Crystal record: Cr2Co3O8 (Cmce)

The starting structure is that of Zn3V2O8 (Cmce), with V replaced by Cr, and Zn replaced by Co.

Method
VASP relaxed the atoms and the lattice in PBE+U, with PBE PAW potentials (O, Cr_pv, Co), a 520 eV cutoff, Gaussian smearing of 0.05 eV, U = 3.7 eV on Cr d, U = 3.32 eV on Co d and 4×4×3 k-points along the computed cell's own vectors. r2SCAN was run once at that geometry, with no U, from the same starting spins. Its potential for Cr has the 3p shell in the core. The spins are collinear and spin–orbit coupling is left out, so no moment has an orbital part. An atom's moment is the part within a sphere round it, so the atoms' moments needn't add up to the cell's. In a test, such moments on V to Ni lay typically 0.2 to 0.4 μB from measured ordered moments. In a test, a search of spin orders like the one below ended with antiparallel spins for three in four known antiferromagnets, and with parallel ones for seven in eight ferromagnets.

Computing times, on virtual CPUs of a shared Intel Xeon server
Method | k-points | Work | Runs | Total CPU time
PBE+U (VASP) | 4×4×3 | 1 cell of 26 atoms, relaxed | 23 | 30 h
r2SCAN (VASP) | 4×4×3 | 1 cell of 26 atoms, fixed geometry | 1 | 98 min
A total includes any relaxation, mostly from another method's geometry, and further runs for band edges, spin states, other properties or references, whose cells and meshes can differ.

In a metal, r2SCAN tends to overstate moments. The PBE+U formation energy is against the pure elements, each relaxed by the same method but with no U on Cr or Co. It includes the fitted corrections of Wang et al. (2021) that the Materials Project uses: −0.687 eV for each O, −1.999 eV for each Cr and −1.638 eV for each Co. In a test on known compounds, such values lay typically 0.05 eV per atom from measured enthalpies, and over 0.18 in one case of ten. It doesn't show whether the crystal is stable against other compounds.

Structure
The crystal is orthorhombic, Cmce (No. 64), with a = 6.008 Å, b = 11.588 Å, c = 8.248 Å. These and the sites are of the conventional cell, and the computed one has 26 atoms.

Element | Site | Position | Spin moment in PBE+U (μB) | Spin moment in r2SCAN (μB)
O | 16g | 0.2390, 0.3838, 0.0051 | −0.09 | 0.01
O | 8f | 0, 0.4969, 0.2527 | −0.05 | 0.03
O | 8f | 0, 0.2511, 0.2691 | −0.07 | 0.00
Cr | 8f | 0, 0.1232, 0.3812 | 1.90 | 1.60
Co | 8e | 1/4, 0.3664, 1/4 | 2.56 | 2.51
Co | 4a | 0, 0, 0 | 2.56 | 2.52

Results
Property | Method and value
Net spin moment of the 26-atom cell | PBE+U gives 22.00 μB, r2SCAN gives 22.00 μB
Formation energy | PBE+U gives −1.534 eV/atom
Volume | PBE+U gives 11.04 Å³ per atom

In PBE+U the state given has parallel spins, and no gap or one of under 0.1 eV. Its spins started with sizes of 4 μB on Cr and 4 μB on Co. The crystal was first relaxed from a start with parallel spins, and two other patterns of signs were then tried at that geometry. The first state is the one given. The nearest other had antiparallel spins that don't cancel, with a net moment of 2.00 μB for this cell, and lay 49 meV per atom of Co or Cr above it. An order that wasn't tried may lie lower. The same was done from low starting moments on Co, which ended 55 meV per atom higher, with up to 0.3 μB on Co. The relaxation kept the symmetry of the atoms and their starting spins. Any distortions of under 0.02 Å were then averaged out.